Relaxed structures from a DFT study of Al on Ti's site in TiO2 (P42/mnm)

They can include metastable forms and reference structures, such as a clean host or a free molecule. Learned potentials proposed many of the starting structures, and made any amorphous part.

A periodic cell (AlO52Ti25, charge -1), relaxed in r2SCAN:
78
Lattice="9.1927 0 -2.9531 0 4.5963 -8.8593 4.5963 9.1927 0" pbc="T T T"
O 8.307 5.481 -10.369
Ti 11.535 11.519 -10.357
Ti 6.965 6.827 -10.346
O 10.095 8.296 -10.336
O 8.301 10.099 -10.338
O 10.096 12.891 -10.334
Ti 4.593 4.598 -8.853
Ti 9.195 4.593 -8.878
O 1.374 5.973 -8.859
O 6 5.989 -8.858
O 10.584 5.99 -8.854
O 3.186 7.781 -8.86
O 7.798 7.792 -8.862
Ti 4.606 9.163 -8.873
Ti 9.183 9.234 -8.862
O 5.99 10.588 -8.858
O 10.596 10.599 -8.858
O 7.792 12.392 -8.858
O 12.401 12.397 -8.853
Al 4.598 13.783 -8.859
O 0.884 3.705 -7.413
O 5.496 3.697 -7.382
O 3.696 5.496 -7.382
O 8.299 5.497 -7.389
Ti 2.268 6.868 -7.399
Ti 6.903 6.9 -7.392
O 5.493 8.287 -7.382
O 10.097 8.295 -7.383
O 3.698 10.093 -7.38
O 8.295 10.094 -7.38
O 12.889 10.092 -7.375
Ti 6.83 11.541 -7.38
Ti 11.484 11.483 -7.386
O 3.196 3.199 -5.908
O 7.804 3.198 -5.905
Ti 4.613 4.593 -5.885
Ti 9.209 4.605 -5.911
O 5.998 5.994 -5.905
O 10.595 5.998 -5.903
O 3.199 7.792 -5.908
O 7.795 7.794 -5.906
Ti 4.577 9.187 -5.9
Ti 9.188 9.196 -5.925
O 5.989 10.593 -5.904
O 10.598 10.59 -5.903
Ti 6.968 2.246 -4.431
Ti 2.314 2.302 -4.429
O 0.904 3.697 -4.435
O 5.498 3.695 -4.432
O 10.095 3.698 -4.431
O 3.695 5.495 -4.429
O 8.3 5.503 -4.429
Ti 2.305 6.893 -4.43
Ti 6.891 6.893 -4.423
Ti 11.524 6.912 -4.415
O 5.496 8.292 -4.424
O 10.097 8.293 -4.431
O 8.298 10.093 -4.43
O 12.907 10.084 -4.396
O 1.393 1.394 -2.959
O 6 1.396 -2.955
O 3.197 3.19 -2.953
O 7.8 3.203 -2.952
O 5.995 5.995 -2.951
O 10.607 6.01 -2.952
O 3.207 7.8 -2.959
O 7.792 7.8 -2.952
O 12.421 7.818 -2.955
Ti 9.199 9.188 -2.956
Ti 4.613 4.554 -2.947
Ti 9.189 4.62 -2.938
Ti 4.603 9.19 -2.928
O 3.696 0.898 -1.478
Ti 2.26 2.272 -1.456
O 5.49 3.691 -1.472
O 3.698 5.494 -1.476
Ti 6.833 6.95 -1.467
O 5.487 8.304 -1.444

A periodic cell (AlO52Ti25, charge +1), relaxed in r2SCAN:
78
Lattice="9.1927 0 -2.9531 0 4.5963 -8.8593 4.5963 9.1927 0" pbc="T T T"
O 8.321 5.531 -10.375
O 10.094 8.217 -10.352
Ti 6.967 6.886 -10.329
O 8.318 10.072 -10.328
Ti 11.502 11.473 -10.284
O 10.093 12.881 -10.329
Ti 9.231 4.623 -8.869
Ti 4.596 4.67 -8.878
O 6.003 5.994 -8.852
O 10.623 6.011 -8.852
O 3.105 7.695 -8.87
Ti 4.578 9.212 -8.901
O 5.96 10.631 -8.897
O 10.594 10.579 -8.851
O 12.378 12.402 -8.861
O 7.797 7.79 -8.848
Ti 9.213 9.138 -8.796
O 7.829 12.381 -8.843
O 5.498 3.729 -7.38
O 3.674 5.512 -7.391
O 8.289 5.498 -7.38
Ti 6.872 6.877 -7.36
O 5.476 8.282 -7.387
O 10.103 8.282 -7.359
O 3.682 10.062 -7.377
O 8.285 10.066 -7.404
O 12.876 10.118 -7.385
Ti 6.81 11.609 -7.424
Ti 11.42 11.559 -7.38
O 5.431 12.895 -7.413
Ti 11.465 6.842 -7.249
Ti 2.442 7.015 -7.193
O 3.19 3.215 -5.949
O 7.792 3.187 -5.903
Ti 4.572 4.59 -5.881
Ti 9.109 4.581 -5.898
O 5.98 6.009 -5.892
O 10.579 5.98 -5.873
O 7.771 7.799 -5.891
Ti 4.697 9.243 -5.934
Ti 9.138 9.263 -5.905
O 6.002 10.601 -5.932
O 10.557 10.618 -5.915
O 3.234 7.822 -5.829
O 0.901 3.725 -4.455
Ti 6.901 2.229 -4.407
Ti 2.296 2.327 -4.439
O 10.074 3.633 -4.42
O 5.486 3.721 -4.422
O 3.686 5.488 -4.411
O 8.281 5.477 -4.418
Ti 6.886 6.946 -4.42
Ti 11.467 6.902 -4.354
O 5.487 8.324 -4.397
O 10.099 8.292 -4.441
O 12.793 10.042 -4.395
O 8.291 10.099 -4.427
O 1.369 1.435 -3.043
O 3.198 3.177 -2.966
O 7.776 3.21 -2.954
Ti 9.245 4.535 -2.969
O 7.809 7.788 -2.951
Ti 9.249 9.165 -2.956
Ti 4.486 9.293 -3.008
O 5.994 1.403 -2.938
Ti 4.679 4.63 -2.946
O 10.58 5.976 -2.936
O 5.953 6.075 -2.886
O 3.251 7.765 -2.907
O 12.394 7.772 -2.947
Al 13.565 9.143 -2.899
Ti 2.339 2.289 -1.565
O 3.752 0.913 -1.509
O 5.483 3.698 -1.463
O 3.655 5.45 -1.462
Ti 7.064 6.822 -1.452
O 5.67 8.667 -1.301
O 1.379 0.744 -0.532

A periodic cell (AlO128Ti63, charge -1), relaxed in r2SCAN:
192
Lattice="-9.1927 -9.1927 0 9.1927 -9.1927 0 0 -9.1927 11.8124" pbc="T T T"
O -1.396 -15.184 0
Ti -0.002 -13.789 0
O -3.194 -12.388 0
O 1.397 -12.392 0
O -5.99 -10.59 -0.001
O -1.396 -10.59 0
O 3.198 -10.591 0
Ti -4.598 -9.197 0
Ti 0.001 -9.194 0
Ti 4.599 -9.191 0
O -7.815 -7.816 0
O -3.197 -7.797 0
O 1.397 -7.798 -0.001
O 5.992 -7.797 0
O -6.002 -6.004 0
O -1.396 -5.996 0
O 3.195 -6 0
Ti -4.596 -4.598 0
Ti 0.003 -4.599 0
Ti 4.598 -4.598 -0.001
O -3.19 -3.191 0
O 1.397 -3.203 0
O -1.376 -1.379 0
Al 0 -0.003 0
O -0.887 -17.499 1.436
O -8.304 -10.083 1.436
Ti -2.245 -16.142 1.467
Ti 2.271 -16.116 1.455
O -3.692 -14.694 1.475
O 0.898 -14.69 1.475
O -5.498 -12.887 1.476
O -0.899 -12.888 1.477
O 3.696 -12.889 1.473
Ti -2.3 -11.493 1.477
Ti 2.298 -11.492 1.477
Ti 6.926 -11.464 1.453
Ti -6.944 -11.444 1.468
O -3.694 -10.094 1.477
O 0.9 -10.094 1.478
O 5.497 -10.092 1.475
O -5.496 -8.297 1.475
O -0.9 -8.294 1.478
O 3.695 -8.295 1.476
Ti -2.298 -6.897 1.476
Ti 2.301 -6.895 1.477
O -3.696 -5.498 1.473
O 0.9 -5.5 1.477
O -0.896 -3.698 1.475
Ti 0.002 -18.389 2.909
O -3.193 -16.994 2.948
O -1.391 -15.194 2.948
O 3.197 -15.19 2.945
Ti -4.594 -13.792 2.916
O -7.799 -12.387 2.949
O 5.996 -12.391 2.945
O -5.999 -10.587 2.949
Ti 4.6 -9.193 2.95
O 1.397 -16.99 2.953
Ti -0.001 -13.793 2.951
Ti 4.598 -13.789 2.956
O -3.194 -12.389 2.954
O 1.398 -12.392 2.953
O -1.396 -10.591 2.955
O 3.199 -10.591 2.953
O 7.798 -10.591 2.953
Ti -4.599 -9.195 2.95
Ti 0.001 -9.194 2.963
O -3.198 -7.796 2.953
O 1.397 -7.797 2.954
O -1.397 -5.996 2.953
O 3.196 -5.999 2.954
Ti 0.001 -4.596 2.951
O 0.901 -19.287 4.415
O -0.899 -17.487 4.415
O 3.699 -17.486 4.429
Ti -2.3 -16.086 4.421
Ti 2.308 -16.08 4.416
O -3.693 -14.692 4.426
O 0.901 -14.688 4.428
O 5.496 -14.69 4.433
O -5.497 -12.888 4.426
O -0.899 -12.891 4.429
O 3.697 -12.89 4.433
O 8.292 -12.893 4.429
Ti -6.889 -11.496 4.424
Ti -2.295 -11.49 4.434
Ti 2.298 -11.492 4.431
Ti 6.885 -11.502 4.414
O -3.696 -10.093 4.429
O 0.9 -10.093 4.437
O 5.494 -10.095 4.428
O -0.899 -8.294 4.437
O 3.698 -8.295 4.429
Ti -2.297 -6.896 4.431
Ti 2.297 -6.898 4.433
O 0.9 -5.497 4.429
O -1.399 -19.786 5.9
Ti 0 -18.387 5.879
O -3.196 -16.989 5.904
O 1.4 -16.987 5.9
O -5.994 -15.189 5.906
O -1.396 -15.19 5.904
O 3.198 -15.189 5.906
Ti -4.595 -13.79 5.887
Ti 0.001 -13.79 5.906
Ti 4.597 -13.79 5.925
O -7.795 -12.391 5.904
O -3.197 -12.392 5.906
O 1.397 -12.39 5.908
O 5.996 -12.392 5.906
O -5.995 -10.591 5.905
O -1.398 -10.593 5.912
O 3.197 -10.591 5.908
Ti -4.596 -9.194 5.906
Ti 0.001 -9.193 5.934
Ti 4.597 -9.194 5.906
O -3.197 -7.797 5.907
O 1.4 -7.794 5.912
O -1.396 -5.997 5.908
Ti 0.001 -4.598 5.906
O -0.899 -22.083 7.383
Ti -2.296 -20.682 7.378
Ti 2.299 -20.685 7.382
O -3.696 -19.286 7.383
O 0.9 -19.287 7.376
O -5.493 -17.485 7.383
O -0.899 -17.487 7.376
O 3.698 -17.487 7.383
Ti -6.884 -16.079 7.397
Ti -2.297 -16.089 7.381
Ti 2.296 -16.091 7.378
Ti 6.892 -16.086 7.388
O -8.291 -14.687 7.383
O -3.696 -14.69 7.38
O 0.9 -14.69 7.383
O 5.498 -14.692 7.386
O -5.495 -12.891 7.379
O -0.9 -12.892 7.383
O 3.695 -12.889 7.386
Ti -2.306 -11.5 7.396
Ti 2.302 -11.495 7.391
O -3.698 -10.095 7.383
O 0.901 -10.094 7.398
O -0.9 -8.293 7.397
Ti 0.001 -18.387 8.849
Ti 0 -22.984 8.861
O -3.195 -21.581 8.858
O 1.398 -21.585 8.859
O -1.396 -19.783 8.858
O 3.199 -19.784 8.859
Ti -4.6 -18.387 8.862
Ti 4.601 -18.385 8.861
O -7.796 -16.989 8.859
O -3.198 -16.989 8.859
O 1.397 -16.99 8.857
O 6.001 -16.994 8.863
O -5.995 -15.19 8.867
O -1.397 -15.188 8.859
O 3.195 -15.192 8.858
O 7.801 -15.194 8.863
Ti -4.597 -13.792 8.856
Ti 0.002 -13.788 8.861
Ti 4.597 -13.79 8.896
O -3.196 -12.39 8.867
O 1.393 -12.387 8.864
O -1.396 -10.59 8.858
O 3.194 -10.586 8.864
Ti 0.001 -9.195 8.904
O 0.897 -23.882 10.337
O -0.899 -22.081 10.335
O 3.697 -22.082 10.339
Ti -2.3 -20.686 10.335
Ti 2.299 -20.683 10.336
O -3.694 -19.286 10.335
O 0.901 -19.287 10.334
O 5.497 -19.284 10.337
O -5.496 -17.489 10.337
O -0.899 -17.486 10.334
O 3.695 -17.487 10.335
Ti -2.297 -16.089 10.335
Ti 2.301 -16.087 10.335
Ti 6.948 -16.137 10.344
O -3.696 -14.691 10.339
O 0.9 -14.692 10.335
O 5.5 -14.693 10.336
O -0.896 -12.891 10.337
O 3.693 -12.886 10.337
Ti 2.249 -11.443 10.346
O 8.305 -17.498 10.377
Ti -6.926 -16.116 10.359
Ti -2.27 -11.467 10.356
O 0.889 -10.082 10.376

A periodic cell (AlO128Ti63, charge +1), relaxed in r2SCAN:
192
Lattice="-9.1927 -9.1927 0 9.1927 -9.1927 0 0 -9.1927 11.8124" pbc="T T T"
Ti -4.549 -13.815 0.049
Ti 0.017 -13.821 0
O -3.173 -12.395 0.004
O 1.407 -12.41 0.002
O -5.946 -10.585 0.03
O -1.374 -10.601 0.003
O 3.21 -10.609 0
Ti 4.593 -9.196 0.004
O -3.171 -7.793 0.002
O 1.402 -7.789 0.004
O 5.981 -7.789 0.017
O -1.38 -5.986 0.006
O 3.215 -5.997 0.002
Ti 0.021 -4.573 -0.001
O -3.205 -3.209 0.003
Al 8.981 -9.236 0.057
O -0.864 -17.453 1.442
Ti -2.248 -16.11 1.481
O 0.916 -14.761 1.462
O -3.685 -14.679 1.493
O -5.493 -12.895 1.47
O -0.874 -12.907 1.481
O 3.692 -12.923 1.474
Ti -2.279 -11.491 1.482
Ti 2.306 -11.502 1.476
Ti 6.931 -11.467 1.478
Ti -6.97 -11.404 1.469
O -8.35 -10.088 1.454
O -3.669 -10.082 1.482
O 0.913 -10.096 1.475
O 5.506 -10.096 1.473
O -5.494 -8.281 1.469
O -0.891 -8.297 1.472
O 3.698 -8.3 1.479
Ti -2.278 -6.89 1.482
Ti 2.308 -6.891 1.476
O -3.709 -5.514 1.472
O 0.921 -5.476 1.471
O -0.889 -3.685 1.479
Ti 2.453 -15.976 1.653
Ti 0.039 -18.356 2.938
O 1.444 -16.977 2.946
Ti -4.616 -13.747 2.938
O 6.019 -12.381 2.948
O -5.998 -10.572 2.947
Ti -0.002 -9.184 2.934
O 1.402 -7.791 2.943
O -1.389 -5.989 2.95
O 3.209 -5.991 2.949
O -3.183 -16.991 2.954
O -1.386 -15.188 2.957
O 3.239 -15.163 3.018
Ti 0.013 -13.799 2.956
Ti 4.694 -13.73 2.957
O -7.785 -12.38 2.958
O -3.184 -12.385 2.955
O 1.413 -12.407 2.957
O -1.379 -10.596 2.957
O 3.208 -10.6 2.951
O 7.799 -10.57 2.951
Ti -4.575 -9.206 2.952
Ti 4.614 -9.195 2.951
O -3.194 -7.787 2.956
Ti 0.019 -4.587 2.955
O 0.915 -19.266 4.421
O -0.881 -17.476 4.429
O 3.703 -17.49 4.441
Ti -2.302 -16.078 4.43
O -3.683 -14.68 4.428
O 0.918 -14.7 4.439
O 5.506 -14.669 4.438
O -5.483 -12.871 4.437
O -0.882 -12.896 4.426
O 3.712 -12.874 4.424
O 8.301 -12.879 4.426
Ti -6.879 -11.484 4.43
Ti -2.284 -11.501 4.429
Ti 2.312 -11.492 4.432
Ti 6.927 -11.465 4.447
O -3.686 -10.096 4.429
O 0.91 -10.093 4.422
O 5.508 -10.098 4.429
O -0.891 -8.294 4.429
O 3.707 -8.295 4.422
Ti -2.294 -6.889 4.433
Ti 2.315 -6.887 4.402
O 0.908 -5.494 4.426
Ti 2.278 -16.132 4.535
O -1.379 -19.789 5.912
Ti -4.587 -18.378 5.903
Ti -0.011 -18.397 5.898
O -3.182 -16.984 5.906
O 1.399 -16.987 5.943
O 5.995 -16.979 5.905
O -5.98 -15.183 5.876
O -1.376 -15.182 5.911
O 3.208 -15.187 5.918
O 7.796 -15.178 5.906
Ti -9.18 -13.786 5.903
Ti -4.573 -13.797 5.895
Ti 0.025 -13.789 5.912
Ti 4.571 -13.741 5.907
O -7.791 -12.381 5.901
O -3.176 -12.388 5.918
O 1.404 -12.375 5.915
O 6.005 -12.383 5.906
O -5.98 -10.595 5.916
O -1.381 -10.588 5.904
O 3.195 -10.579 5.916
Ti -4.587 -9.194 5.911
Ti 0.031 -9.218 5.873
O 1.406 -7.801 5.881
Ti -6.887 -16.107 7.323
O -0.892 -22.093 7.393
Ti -2.288 -20.703 7.401
Ti 2.306 -20.693 7.386
O -3.669 -19.289 7.37
O 0.912 -19.288 7.383
O -5.469 -17.482 7.377
O -0.885 -17.488 7.382
O 3.697 -17.489 7.386
Ti -2.269 -16.08 7.38
Ti 2.321 -16.068 7.438
Ti 6.858 -16.042 7.376
O -8.275 -14.683 7.365
O -3.684 -14.69 7.385
O 0.933 -14.658 7.406
O 5.497 -14.665 7.378
O -5.488 -12.904 7.385
O -0.886 -12.88 7.385
O 3.682 -12.883 7.4
Ti -2.269 -11.475 7.379
Ti 2.276 -11.445 7.404
O -3.669 -10.087 7.392
O 0.886 -10.065 7.403
O -0.92 -8.275 7.366
Ti -4.53 -18.381 8.849
O -7.81 -16.968 8.774
O 5.974 -16.97 8.841
O -5.984 -15.212 8.833
Ti -4.557 -13.768 8.848
Ti -0.103 -9.075 8.814
Ti 0.013 -23.014 8.858
O -3.186 -21.585 8.866
O 1.409 -21.605 8.864
O -1.38 -19.79 8.86
O 3.21 -19.798 8.863
Ti 0.014 -18.393 8.85
Ti 4.596 -18.387 8.861
O -3.156 -16.987 8.854
O 1.406 -16.976 8.869
O -1.377 -15.174 8.862
O 3.216 -15.185 8.878
O 7.804 -15.203 8.855
Ti 4.631 -13.797 8.864
Ti 0.018 -13.748 8.872
O -3.19 -12.386 8.852
O 1.364 -12.284 8.93
O -1.335 -10.603 8.89
O 3.225 -10.57 8.859
Ti -6.838 -16.093 10.227
O -0.873 -22.1 10.334
O 3.693 -22.115 10.339
Ti -2.267 -20.693 10.349
Ti 2.298 -20.702 10.336
O -3.668 -19.295 10.339
O 0.917 -19.29 10.334
O 5.508 -19.285 10.334
O -5.418 -17.466 10.304
O -0.883 -17.487 10.336
O 3.695 -17.492 10.339
Ti -2.26 -16.073 10.335
Ti 6.899 -16.13 10.343
O -3.702 -14.705 10.341
O 0.927 -14.662 10.338
O 5.493 -14.684 10.332
O -0.914 -12.9 10.345
O 3.717 -12.87 10.344
Ti -2.307 -11.492 10.348
O 0.902 -23.955 10.351
O 8.21 -17.538 10.362
Ti 2.304 -16.085 10.363
Ti 2.456 -11.513 10.36
O 1.086 -9.708 10.519
O -7.801 -17.633 11.286
O -1.408 -24.376 11.804
Ti -4.561 -18.353 11.802
Ti 0.017 -18.394 11.802
O -6.075 -15.289 11.803
Ti -4.592 -13.795 11.804
O 1.387 -12.326 11.775
O -1.391 -10.605 11.8

A periodic cell (AlO52Ti25, charge +1), relaxed in HSE06:
78
Lattice="9.1927 0 -2.9531 0 4.5963 -8.8593 4.5963 9.1927 0" pbc="T T T"
O 8.316 5.524 -10.365
O 10.092 8.227 -10.351
Ti 6.985 6.884 -10.329
O 8.325 10.068 -10.325
Ti 11.509 11.469 -10.27
O 10.085 12.889 -10.329
Ti 9.247 4.631 -8.854
Ti 4.602 4.68 -8.875
O 3.081 7.672 -8.869
Ti 4.6 9.236 -8.912
O 5.973 10.638 -8.892
O 10.601 10.585 -8.852
O 12.368 12.392 -8.861
O 6.002 6.004 -8.849
O 10.626 6.015 -8.846
O 7.793 7.778 -8.849
Ti 9.217 9.121 -8.776
O 7.82 12.374 -8.842
O 0.836 3.709 -7.398
O 5.491 3.731 -7.376
O 3.682 5.502 -7.389
O 8.291 5.493 -7.377
Ti 6.864 6.874 -7.354
O 5.473 8.291 -7.387
O 10.1 8.284 -7.36
O 8.305 10.047 -7.402
O 3.692 10.06 -7.382
O 12.883 10.108 -7.381
Ti 6.797 11.637 -7.429
Ti 11.405 11.571 -7.379
Ti 11.465 6.83 -7.232
Ti 2.449 7.021 -7.182
O 3.183 3.212 -5.946
O 7.778 3.189 -5.906
Ti 4.564 4.587 -5.873
Ti 9.079 4.579 -5.893
O 5.988 6.015 -5.894
O 10.589 5.985 -5.877
O 7.765 7.789 -5.889
Ti 4.713 9.248 -5.945
Ti 9.132 9.274 -5.902
O 6.007 10.602 -5.935
O 10.557 10.627 -5.917
O 3.229 7.817 -5.842
O 0.891 3.73 -4.456
Ti 6.902 2.219 -4.404
Ti 2.288 2.322 -4.438
O 10.065 3.637 -4.418
O 5.47 3.73 -4.421
O 3.695 5.485 -4.408
O 8.297 5.465 -4.421
Ti 6.881 6.96 -4.423
O 5.483 8.323 -4.41
O 10.094 8.297 -4.436
O 12.778 10.045 -4.422
O 8.298 10.089 -4.429
Ti 11.459 6.909 -4.349
O 1.376 1.438 -3.055
O 3.185 3.163 -2.964
O 7.772 3.196 -2.952
Ti 9.264 4.522 -2.978
O 7.802 7.778 -2.952
O 12.381 7.769 -2.951
Ti 9.258 9.162 -2.951
Ti 4.477 9.295 -3.026
O 5.995 1.412 -2.937
Ti 4.697 4.641 -2.946
O 10.593 5.977 -2.939
O 5.97 6.067 -2.892
O 3.242 7.76 -2.909
Al 13.551 9.148 -2.904
Ti 2.35 2.289 -1.576
O 3.754 0.897 -1.506
O 5.475 3.711 -1.46
O 3.671 5.451 -1.457
Ti 7.1 6.796 -1.455
O 5.652 8.708 -1.303
O 1.357 0.745 -0.559

A periodic cell (AlO52Ti25, charge -1), relaxed in HSE06:
78
Lattice="9.1927 0 -2.9531 0 4.5963 -8.8593 4.5963 9.1927 0" pbc="T T T"
O 8.307 5.484 -10.364
Ti 11.533 11.518 -10.36
Ti 6.967 6.824 -10.345
O 10.087 8.303 -10.338
O 8.311 10.087 -10.338
O 10.089 12.899 -10.334
Ti 4.591 4.598 -8.854
Ti 9.198 4.591 -8.888
O 1.393 5.988 -8.858
O 6.009 5.995 -8.857
O 10.596 6 -8.859
O 3.183 7.778 -8.861
O 7.791 7.783 -8.86
Ti 4.604 9.169 -8.873
Ti 9.186 9.231 -8.86
O 6.001 10.593 -8.861
O 10.604 10.605 -8.855
O 7.788 12.384 -8.859
O 12.391 12.387 -8.856
Al 4.597 13.785 -8.858
O 0.891 3.707 -7.411
O 5.49 3.702 -7.382
O 3.703 5.49 -7.385
O 8.306 5.489 -7.391
Ti 2.271 6.872 -7.401
Ti 6.902 6.9 -7.392
O 5.487 8.295 -7.383
O 10.091 8.3 -7.38
O 3.704 10.086 -7.376
O 8.308 10.082 -7.38
O 12.895 10.083 -7.374
Ti 6.827 11.542 -7.382
Ti 11.482 11.485 -7.383
O 3.187 3.193 -5.908
O 7.797 3.189 -5.906
Ti 4.611 4.597 -5.887
Ti 9.211 4.603 -5.911
O 6.005 6.001 -5.904
O 10.603 6.004 -5.905
O 3.191 7.787 -5.906
O 7.788 7.787 -5.907
Ti 4.578 9.187 -5.9
Ti 9.189 9.192 -5.923
O 5.997 10.6 -5.905
O 10.606 10.594 -5.904
Ti 6.97 2.243 -4.43
Ti 2.314 2.301 -4.43
O 0.897 3.707 -4.438
O 5.485 3.707 -4.432
O 10.089 3.703 -4.433
O 3.702 5.491 -4.433
O 8.306 5.494 -4.43
Ti 2.304 6.894 -4.43
Ti 6.892 6.893 -4.423
Ti 11.521 6.91 -4.412
O 5.488 8.3 -4.42
O 10.089 8.3 -4.428
O 8.302 10.087 -4.43
O 12.904 10.081 -4.402
O 1.401 1.401 -2.955
O 6.006 1.406 -2.952
O 3.19 3.185 -2.956
O 7.792 3.195 -2.951
O 6.002 6.005 -2.951
O 10.61 6.011 -2.951
O 3.198 7.79 -2.954
O 7.784 7.794 -2.954
O 12.401 7.801 -2.953
Ti 9.201 9.189 -2.956
Ti 4.609 4.557 -2.95
Ti 9.189 4.615 -2.939
Ti 4.602 9.192 -2.92
O 3.705 0.89 -1.477
Ti 2.262 2.272 -1.455
O 5.48 3.704 -1.473
O 3.705 5.487 -1.475
Ti 6.83 6.955 -1.467
O 5.485 8.305 -1.448

A periodic cell (AlO52Ti25, net moment 1 μB), relaxed in HSE06:
78
Lattice="9.1927 0 -2.9531 0 4.5963 -8.8593 4.5963 9.1927 0" pbc="T T T"
Al 9.153 4.635 -11.78
O 8.305 5.49 -10.35
Ti 6.975 6.837 -10.334
O 10.096 8.284 -10.341
O 8.323 10.071 -10.333
Ti 11.534 11.504 -10.346
O 10.093 12.902 -10.337
Ti 4.579 4.619 -8.869
Ti 9.197 4.572 -8.86
O 1.381 5.963 -8.876
O 6.006 6.002 -8.851
O 3.176 7.769 -8.861
O 7.795 7.784 -8.852
Ti 4.57 9.175 -8.913
O 5.999 10.597 -8.865
O 10.604 10.604 -8.864
O 7.786 12.386 -8.869
O 12.385 12.397 -8.856
O 10.6 5.997 -8.844
Ti 9.244 9.178 -8.809
O 0.876 3.72 -7.401
O 5.483 3.708 -7.382
O 3.696 5.486 -7.387
O 8.302 5.494 -7.383
Ti 2.276 6.87 -7.391
Ti 6.908 6.892 -7.386
O 5.486 8.297 -7.389
O 10.102 8.302 -7.37
O 3.709 10.086 -7.384
O 8.319 10.074 -7.391
O 12.879 10.101 -7.397
Ti 11.418 11.547 -7.377
Ti 6.799 11.565 -7.393
Ti 4.612 9.155 -5.962
O 3.179 3.195 -5.904
O 7.788 3.195 -5.907
Ti 4.605 4.624 -5.882
Ti 9.182 4.63 -5.901
O 5.995 6.007 -5.898
O 10.607 6.013 -5.907
O 3.194 7.78 -5.915
O 7.781 7.795 -5.899
Ti 9.149 9.226 -5.907
O 5.998 10.601 -5.916
O 10.602 10.605 -5.903
Ti 6.965 2.248 -4.422
Ti 2.315 2.317 -4.447
O 0.886 3.703 -4.427
O 5.479 3.715 -4.433
O 10.089 3.706 -4.435
O 3.704 5.494 -4.427
O 8.31 5.493 -4.418
Ti 2.311 6.869 -4.428
Ti 6.867 6.929 -4.405
Ti 11.52 6.929 -4.413
O 5.475 8.314 -4.424
O 10.087 8.303 -4.424
O 8.296 10.089 -4.424
O 12.9 10.086 -4.401
O 3.183 3.179 -2.96
Ti 4.615 4.532 -2.952
Ti 9.244 4.572 -2.975
O 12.422 7.811 -2.962
Ti 9.235 9.181 -2.96
Ti 4.497 9.296 -3.043
O 1.391 1.376 -2.937
O 6.007 1.408 -2.949
O 7.8 3.194 -2.949
O 6.001 6.01 -2.938
O 10.619 6.013 -2.946
O 3.223 7.799 -2.935
O 7.777 7.793 -2.937
O 3.709 0.894 -1.475
Ti 2.27 2.239 -1.465
O 5.482 3.703 -1.474
O 3.694 5.482 -1.476
Ti 7.006 6.775 -1.467
O 5.492 8.295 -1.405

A periodic cell (AlO52Ti25, charge +1), relaxed in DD-RSH-CAM:
78
Lattice="9.1927 0 -2.9531 0 4.5963 -8.8593 4.5963 9.1927 0" pbc="T T T"
O 8.313 5.517 -10.361
Ti 6.975 6.88 -10.331
O 10.096 8.234 -10.347
O 8.333 10.06 -10.325
Ti 11.506 11.471 -10.278
O 10.081 12.894 -10.327
Ti 9.24 4.629 -8.861
Ti 4.607 4.671 -8.871
O 3.07 7.659 -8.868
Ti 4.612 9.241 -8.904
O 5.982 10.638 -8.891
O 10.606 10.589 -8.852
O 12.364 12.389 -8.86
O 6.003 6.008 -8.848
O 10.631 6.02 -8.845
O 7.794 7.773 -8.849
Ti 9.217 9.124 -8.779
O 7.813 12.372 -8.845
O 0.835 3.71 -7.393
O 5.487 3.732 -7.375
O 3.687 5.501 -7.385
O 8.295 5.49 -7.375
Ti 6.873 6.878 -7.356
O 5.471 8.296 -7.386
O 10.1 8.285 -7.359
O 8.315 10.042 -7.4
O 3.698 10.06 -7.382
O 12.888 10.107 -7.383
Ti 6.796 11.638 -7.425
Ti 11.412 11.566 -7.38
Ti 11.469 6.834 -7.24
Ti 2.449 7.02 -7.184
O 3.179 3.212 -5.944
O 7.773 3.19 -5.906
Ti 4.571 4.59 -5.875
Ti 9.091 4.576 -5.897
O 5.993 6.019 -5.892
O 10.595 5.99 -5.876
O 7.763 7.786 -5.888
Ti 4.708 9.249 -5.937
Ti 9.141 9.265 -5.903
O 6.01 10.606 -5.936
O 10.559 10.631 -5.917
O 3.229 7.815 -5.842
O 0.888 3.732 -4.455
Ti 6.901 2.227 -4.407
Ti 2.289 2.322 -4.446
O 10.065 3.639 -4.419
O 5.465 3.734 -4.418
O 3.7 5.487 -4.406
O 8.305 5.462 -4.42
Ti 11.459 6.908 -4.359
Ti 6.878 6.956 -4.423
O 5.481 8.328 -4.41
O 10.09 8.299 -4.43
O 12.771 10.048 -4.43
O 8.302 10.086 -4.43
O 1.378 1.439 -3.055
O 3.18 3.158 -2.965
Ti 9.261 4.523 -2.981
O 12.373 7.768 -2.95
Ti 9.25 9.17 -2.951
Ti 4.479 9.301 -3.018
O 5.996 1.415 -2.937
O 7.775 3.189 -2.949
Ti 4.686 4.642 -2.943
O 10.599 5.979 -2.939
O 5.981 6.063 -2.892
O 3.237 7.764 -2.91
O 7.8 7.773 -2.946
Al 13.541 9.148 -2.905
Ti 2.349 2.281 -1.582
O 3.75 0.892 -1.502
O 5.473 3.716 -1.46
O 3.68 5.453 -1.454
Ti 7.108 6.787 -1.456
O 5.63 8.713 -1.304
O 1.336 0.745 -0.564
